Relaxed structures: Pt2S3Se

In Pt2S3Se, every Pt atom was replaced by Ge, Zr or W. Each began in the structure of Pt2S3Se, and the atoms and the lattice relaxed within its symmetry.

Pt2S3Se (P3m1), relaxed in rev-vdW-DF2 (Quantum ESPRESSO):
{"group": "P3m1", "cell": {"a": 3.607, "c": 10.595}, "sites": [["Pt", "1a", 0, 0, 0.8697], ["Pt", "1c", "2/3", "1/3", 0.3842], ["S", "1b", "1/3", "2/3", 0.501], ["S", "1b", "1/3", "2/3", 0.9846], ["S", "1c", "2/3", "1/3", 0.7553], ["Se", "1a", 0, 0, 0.2552]]}

Ge2S3Se (P3m1), relaxed in rev-vdW-DF2 (Quantum ESPRESSO):
{"group": "P3m1", "cell": {"a": 3.475, "c": 11.827}, "sites": [["Ge", "1a", 0, 0, 0.8714], ["Ge", "1c", "2/3", "1/3", 0.3833], ["S", "1b", "1/3", "2/3", 0.5013], ["S", "1b", "1/3", "2/3", 0.9897], ["S", "1c", "2/3", "1/3", 0.7539], ["Se", "1a", 0, 0, 0.2503]]}

Zr2S3Se (P3m1), relaxed in rev-vdW-DF2 (Quantum ESPRESSO):
{"group": "P3m1", "cell": {"a": 3.688, "c": 11.996}, "sites": [["S", "1b", "1/3", "2/3", 0.5023], ["S", "1b", "1/3", "2/3", 0.9925], ["S", "1c", "2/3", "1/3", 0.7519], ["Se", "1a", 0, 0, 0.2468], ["Zr", "1a", 0, 0, 0.8721], ["Zr", "1c", "2/3", "1/3", 0.3845]]}

Ge2S3Se (P3m1), held on the lattice of Pt2S3Se, relaxed in rev-vdW-DF2 (Quantum ESPRESSO):
{"group": "P3m1", "cell": {"a": 3.607, "c": 10.594}, "sites": [["Ge", "1a", 0, 0, 0.8695], ["Ge", "1c", "2/3", "1/3", 0.3828], ["S", "1b", "1/3", "2/3", 0.5126], ["S", "1b", "1/3", "2/3", 0.9989], ["S", "1c", "2/3", "1/3", 0.7436], ["Se", "1a", 0, 0, 0.2426]]}
